Relaxed structures: Pb2SeTe

In Pb2SeTe, every Pb atom was replaced by Cd or Sn. Each began in the structure of Pb2SeTe, and the atoms and the lattice relaxed within its symmetry.

Pb2SeTe (R-3m), relaxed in PBEsol (our DFT code):
{"group": "R-3m", "cell": {"a": 4.434, "c": 43.422}, "sites": [["Pb", "3a", 0, 0, 0], ["Pb", "3b", 0, 0, 0.5], ["Pb", "6c", 0, 0, 0.2446], ["Se", "6c", 0, 0, 0.1275], ["Te", "6c", 0, 0, 0.3776]]}

Pb2SeTe (R-3m), relaxed in N12 (VASP):
{"group": "R-3m", "cell": {"a": 4.463, "c": 43.771}, "sites": [["Pb", "3a", 0, 0, 0], ["Pb", "3b", 0, 0, 0.5], ["Pb", "6c", 0, 0, 0.2449], ["Se", "6c", 0, 0, 0.1274], ["Te", "6c", 0, 0, 0.3775]]}

Pb2SeTe (R-3m), relaxed in HSEsol (our DFT code):
{"group": "R-3m", "cell": {"a": 4.43, "c": 43.393}, "sites": [["Pb", "3a", 0, 0, 0], ["Pb", "3b", 0, 0, 0.5], ["Pb", "6c", 0, 0, 0.2448], ["Se", "6c", 0, 0, 0.1274], ["Te", "6c", 0, 0, 0.3775]]}

Pb2SeTe (R-3m), relaxed in LDA (CP2K):
{"group": "R-3m", "cell": {"a": 4.37, "c": 42.752}, "sites": [["Pb", "3a", 0, 0, 0], ["Pb", "3b", 0, 0, 0.5], ["Pb", "6c", 0, 0, 0.2445], ["Se", "6c", 0, 0, 0.1276], ["Te", "6c", 0, 0, 0.3777]]}

Cd2SeTe (R-3m), unstable to distortion according to a learned potential, relaxed in PBEsol (our DFT code):
{"group": "R-3m", "cell": {"a": 4.089, "c": 40.742}, "sites": [["Cd", "3a", 0, 0, 0], ["Cd", "3b", 0, 0, 0.5], ["Cd", "6c", 0, 0, 0.2439], ["Se", "6c", 0, 0, 0.1276], ["Te", "6c", 0, 0, 0.3774]]}

Cd2SeTe (R-3m), unstable to distortion according to a learned potential, relaxed in r2SCAN (our DFT code):
{"group": "R-3m", "cell": {"a": 4.151, "c": 41.013}, "sites": [["Cd", "3a", 0, 0, 0], ["Cd", "3b", 0, 0, 0.5], ["Cd", "6c", 0, 0, 0.2443], ["Se", "6c", 0, 0, 0.1276], ["Te", "6c", 0, 0, 0.3775]]}

Cd2SeTe (R-3m), unstable to distortion according to a learned potential, relaxed in HSE06 (our DFT code):
{"group": "R-3m", "cell": {"a": 4.152, "c": 40.925}, "sites": [["Cd", "3a", 0, 0, 0], ["Cd", "3b", 0, 0, 0.5], ["Cd", "6c", 0, 0, 0.2446], ["Se", "6c", 0, 0, 0.1276], ["Te", "6c", 0, 0, 0.3775]]}

Cd2SeTe (R-3m), unstable to distortion according to a learned potential, relaxed in HSEsol (our DFT code):
{"group": "R-3m", "cell": {"a": 4.095, "c": 40.478}, "sites": [["Cd", "3a", 0, 0, 0], ["Cd", "3b", 0, 0, 0.5], ["Cd", "6c", 0, 0, 0.2444], ["Se", "6c", 0, 0, 0.1276], ["Te", "6c", 0, 0, 0.3775]]}

Cd2SeTe (R-3m), unstable to distortion according to a learned potential, relaxed in LDA (CP2K):
{"group": "R-3m", "cell": {"a": 4.071, "c": 40.504}, "sites": [["Cd", "3a", 0, 0, 0], ["Cd", "3b", 0, 0, 0.5], ["Cd", "6c", 0, 0, 0.2438], ["Se", "6c", 0, 0, 0.1276], ["Te", "6c", 0, 0, 0.3775]]}

Sn2SeTe (R-3m), relaxed in PBEsol (our DFT code):
{"group": "R-3m", "cell": {"a": 4.331, "c": 42.252}, "sites": [["Se", "6c", 0, 0, 0.1276], ["Sn", "3a", 0, 0, 0], ["Sn", "3b", 0, 0, 0.5], ["Sn", "6c", 0, 0, 0.2443], ["Te", "6c", 0, 0, 0.3778]]}

Sn2SeTe (R-3m), relaxed in N12 (VASP):
{"group": "R-3m", "cell": {"a": 4.348, "c": 42.506}, "sites": [["Se", "6c", 0, 0, 0.1275], ["Sn", "3a", 0, 0, 0], ["Sn", "3b", 0, 0, 0.5], ["Sn", "6c", 0, 0, 0.2446], ["Te", "6c", 0, 0, 0.3776]]}

Sn2SeTe (R-3m), relaxed in HSE06 (our DFT code):
{"group": "R-3m", "cell": {"a": 4.376, "c": 42.781}, "sites": [["Se", "6c", 0, 0, 0.1274], ["Sn", "3a", 0, 0, 0], ["Sn", "3b", 0, 0, 0.5], ["Sn", "6c", 0, 0, 0.2447], ["Te", "6c", 0, 0, 0.3776]]}

Sn2SeTe (R-3m), relaxed in HSEsol (our DFT code):
{"group": "R-3m", "cell": {"a": 4.327, "c": 42.255}, "sites": [["Se", "6c", 0, 0, 0.1275], ["Sn", "3a", 0, 0, 0], ["Sn", "3b", 0, 0, 0.5], ["Sn", "6c", 0, 0, 0.2445], ["Te", "6c", 0, 0, 0.3777]]}

Sn2SeTe (R-3m), relaxed in LDA (CP2K):
{"group": "R-3m", "cell": {"a": 4.3, "c": 41.957}, "sites": [["Se", "6c", 0, 0, 0.1276], ["Sn", "3a", 0, 0, 0], ["Sn", "3b", 0, 0, 0.5], ["Sn", "6c", 0, 0, 0.2443], ["Te", "6c", 0, 0, 0.3778]]}

Sn2SeTe (R-3m), held on the lattice of Pb2SeTe, relaxed in PBEsol (our DFT code):
{"group": "R-3m", "cell": {"a": 4.434, "c": 43.422}, "sites": [["Se", "6c", 0, 0, 0.1275], ["Sn", "3a", 0, 0, 0], ["Sn", "3b", 0, 0, 0.5], ["Sn", "6c", 0, 0, 0.2446], ["Te", "6c", 0, 0, 0.3776]]}

Sn2SeTe (R-3m), held on the lattice of Pb2SeTe, relaxed in r2SCAN (our DFT code):
{"group": "R-3m", "cell": {"a": 4.495, "c": 43.992}, "sites": [["Se", "6c", 0, 0, 0.1274], ["Sn", "3a", 0, 0, 0], ["Sn", "3b", 0, 0, 0.5], ["Sn", "6c", 0, 0, 0.2449], ["Te", "6c", 0, 0, 0.3775]]}

Sn2SeTe (R-3m), held on the lattice of Pb2SeTe, relaxed in HSE06 (our DFT code):
{"group": "R-3m", "cell": {"a": 4.484, "c": 43.944}, "sites": [["Se", "6c", 0, 0, 0.1273], ["Sn", "3a", 0, 0, 0], ["Sn", "3b", 0, 0, 0.5], ["Sn", "6c", 0, 0, 0.2449], ["Te", "6c", 0, 0, 0.3774]]}

Sn2SeTe (R-3m), held on the lattice of Pb2SeTe, relaxed in HSEsol (our DFT code):
{"group": "R-3m", "cell": {"a": 4.431, "c": 43.384}, "sites": [["Se", "6c", 0, 0, 0.1274], ["Sn", "3a", 0, 0, 0], ["Sn", "3b", 0, 0, 0.5], ["Sn", "6c", 0, 0, 0.2448], ["Te", "6c", 0, 0, 0.3775]]}

Sn2SeTe (R-3m), held on the lattice of Pb2SeTe, relaxed in LDA (CP2K):
{"group": "R-3m", "cell": {"a": 4.37, "c": 42.747}, "sites": [["Se", "6c", 0, 0, 0.1276], ["Sn", "3a", 0, 0, 0], ["Sn", "3b", 0, 0, 0.5], ["Sn", "6c", 0, 0, 0.2445], ["Te", "6c", 0, 0, 0.3777]]}
